Relaxed structures: Pd2Te

Films of Pd2Te with (001) faces were cut to different thicknesses. Each has the bulk's composition, and bare surfaces. The in-plane lattice was held at the bulk's, and all atoms relaxed.

Pd2Te (I4/mmm), relaxed in r2SCAN (our DFT code):
{"group": "I4/mmm", "cell": {"a": 3.621, "c": 8.184}, "sites": [["Pd", "4e", 0, 0, 0.3295], ["Te", "2a", 0, 0, 0]]}

Pd2Te (I4/mmm), relaxed in PBEsol (our DFT code):
{"group": "I4/mmm", "cell": {"a": 3.547, "c": 8.227}, "sites": [["Pd", "4e", 0, 0, 0.3304], ["Te", "2a", 0, 0, 0]]}

Pd2Te (I4/mmm), relaxed in vdW-DF3-opt2 (Quantum ESPRESSO):
{"group": "I4/mmm", "cell": {"a": 3.587, "c": 8.36}, "sites": [["Pd", "4e", 0, 0, 0.3307], ["Te", "2a", 0, 0, 0]]}

Pd2Te (I4/mmm), relaxed in r2SCAN+rVV10 (our DFT code):
{"group": "I4/mmm", "cell": {"a": 3.594, "c": 8.175}, "sites": [["Pd", "4e", 0, 0, 0.3297], ["Te", "2a", 0, 0, 0]]}

The (001) surface of Pd2Te (I4/mmm), 4.1 Å film, relaxed in r2SCAN (our DFT code):
3
Lattice="3.6213 0 0 0 3.6213 0 0 0 15.7886" pbc="T T F"
Pd 0 0 6.573
Te 1.811 1.811 7.894
Pd 0 0 9.216

The (001) surface of Pd2Te (I4/mmm), 4.1 Å film, relaxed in PBEsol (our DFT code):
3
Lattice="3.5471 0 0 0 3.5471 0 0 0 15.7886" pbc="T T F"
Pd 0 0 6.569
Te 1.774 1.774 7.894
Pd 0 0 9.22

The (001) surface of Pd2Te (I4/mmm), 4.1 Å film, relaxed in vdW-DF3-opt2 (Quantum ESPRESSO):
3
Lattice="3.5875 0 0 0 3.5875 0 0 0 15.7886" pbc="T T F"
Pd 0 0 6.546
Te 1.794 1.794 7.894
Pd 0 0 9.242

The (001) surface of Pd2Te (I4/mmm), 4.1 Å film, relaxed in r2SCAN+rVV10 (our DFT code):
3
Lattice="3.5943 0 0 0 3.5943 0 0 0 15.7886" pbc="T T F"
Pd 0 0 6.571
Te 1.797 1.797 7.894
Pd 0 0 9.217

The (001) surface of Pd2Te (I4/mmm), 8.2 Å film, relaxed in r2SCAN (our DFT code):
6
Lattice="3.6213 0 0 0 3.6213 0 0 0 19.905" pbc="T T F"
Pd 0 0 6.948
Te 1.811 1.811 7.637
Pd 0 0 9.696
Pd 1.811 1.811 10.209
Te 0 0 12.269
Pd 1.811 1.811 12.957

The (001) surface of Pd2Te (I4/mmm), 8.2 Å film, relaxed in PBEsol (our DFT code):
6
Lattice="3.5471 0 0 0 3.5471 0 0 0 19.905" pbc="T T F"
Pd 0 0 6.758
Te 1.774 1.774 7.788
Pd 0 0 9.474
Pd 1.774 1.774 10.432
Te 0 0 12.117
Pd 1.774 1.774 13.147

The (001) surface of Pd2Te (I4/mmm), 8.2 Å film, relaxed in vdW-DF3-opt2 (Quantum ESPRESSO):
6
Lattice="3.5875 0 0 0 3.5875 0 0 0 19.905" pbc="T T F"
Pd 0 0 6.69
Te 1.794 1.794 7.753
Pd 0 0 9.45
Pd 1.794 1.794 10.455
Te 0 0 12.153
Pd 1.794 1.794 13.215

The (001) surface of Pd2Te (I4/mmm), 8.2 Å film, relaxed in r2SCAN+rVV10 (our DFT code):
6
Lattice="3.5943 0 0 0 3.5943 0 0 0 19.905" pbc="T T F"
Pd 0 0 6.912
Te 1.797 1.797 7.673
Pd 0 0 9.655
Pd 1.797 1.797 10.25
Te 0 0 12.232
Pd 1.797 1.797 12.993

The (001) surface of Pd2Te (I4/mmm), 12.3 Å film, relaxed in r2SCAN (our DFT code):
9
Lattice="3.6213 0 0 0 3.6213 0 0 0 24.0215" pbc="T T F"
Pd 0 0 6.749
Te 1.811 1.811 7.774
Pd 0 0 9.439
Pd 1.811 1.811 10.578
Te 0 0 12.011
Pd 1.811 1.811 13.443
Pd 0 0 14.583
Te 1.811 1.811 16.248
Pd 0 0 17.272

The (001) surface of Pd2Te (I4/mmm), 12.3 Å film, relaxed in PBEsol (our DFT code):
9
Lattice="3.5471 0 0 0 3.5471 0 0 0 24.0215" pbc="T T F"
Pd 0 0 6.702
Te 1.774 1.774 7.81
Pd 0 0 9.402
Pd 1.774 1.774 10.59
Te 0 0 12.011
Pd 1.774 1.774 13.431
Pd 0 0 14.619
Te 1.774 1.774 16.212
Pd 0 0 17.32

The (001) surface of Pd2Te (I4/mmm), 12.3 Å film, relaxed in vdW-DF3-opt2 (Quantum ESPRESSO):
9
Lattice="3.5875 0 0 0 3.5875 0 0 0 24.0215" pbc="T T F"
Pd 0 0 6.602
Te 1.794 1.794 7.74
Pd 0 0 9.346
Pd 1.794 1.794 10.567
Te 0 0 12.011
Pd 1.794 1.794 13.454
Pd 0 0 14.676
Te 1.794 1.794 16.281
Pd 0 0 17.419

The (001) surface of Pd2Te (I4/mmm), 12.3 Å film, relaxed in r2SCAN+rVV10 (our DFT code):
9
Lattice="3.5943 0 0 0 3.5943 0 0 0 24.0215" pbc="T T F"
Pd 0 0 6.737
Te 1.797 1.797 7.789
Pd 0 0 9.429
Pd 1.797 1.797 10.585
Te 0 0 12.011
Pd 1.797 1.797 13.436
Pd 0 0 14.592
Te 1.797 1.797 16.233
Pd 0 0 17.285

The (001) surface of Pd2Te (I4/mmm), 16.5 Å film, relaxed in r2SCAN (our DFT code):
12
Lattice="3.6213 0 0 0 3.6213 0 0 0 28.138" pbc="T T F"
Pd 0 0 6.804
Te 1.811 1.811 7.819
Pd 0 0 9.492
Pd 1.811 1.811 10.557
Te 0 0 12.071
Pd 1.811 1.811 13.364
Pd 0 0 14.774
Te 1.811 1.811 16.067
Pd 0 0 17.581
Pd 1.811 1.811 18.646
Te 0 0 20.319
Pd 1.811 1.811 21.334

The (001) surface of Pd2Te (I4/mmm), 16.5 Å film, relaxed in PBEsol (our DFT code):
12
Lattice="3.5471 0 0 0 3.5471 0 0 0 28.138" pbc="T T F"
Pd 0 0 6.706
Te 1.774 1.774 7.831
Pd 0 0 9.407
Pd 1.774 1.774 10.594
Te 0 0 12.029
Pd 1.774 1.774 13.403
Pd 0 0 14.735
Te 1.774 1.774 16.109
Pd 0 0 17.544
Pd 1.774 1.774 18.731
Te 0 0 20.307
Pd 1.774 1.774 21.432

The (001) surface of Pd2Te (I4/mmm), 16.5 Å film, relaxed in vdW-DF3-opt2 (Quantum ESPRESSO):
12
Lattice="3.5875 0 0 0 3.5875 0 0 0 28.138" pbc="T T F"
Pd 0 0 6.563
Te 1.794 1.794 7.726
Pd 0 0 9.309
Pd 1.794 1.794 10.534
Te 0 0 11.994
Pd 1.794 1.794 13.383
Pd 0 0 14.755
Te 1.794 1.794 16.144
Pd 0 0 17.604
Pd 1.794 1.794 18.829
Te 0 0 20.412
Pd 1.794 1.794 21.575

The (001) surface of Pd2Te (I4/mmm), 16.5 Å film, relaxed in r2SCAN+rVV10 (our DFT code):
12
Lattice="3.5943 0 0 0 3.5943 0 0 0 28.138" pbc="T T F"
Pd 0 0 6.777
Te 1.797 1.797 7.834
Pd 0 0 9.467
Pd 1.797 1.797 10.584
Te 0 0 12.057
Pd 1.797 1.797 13.387
Pd 0 0 14.751
Te 1.797 1.797 16.081
Pd 0 0 17.554
Pd 1.797 1.797 18.671
Te 0 0 20.304
Pd 1.797 1.797 21.361
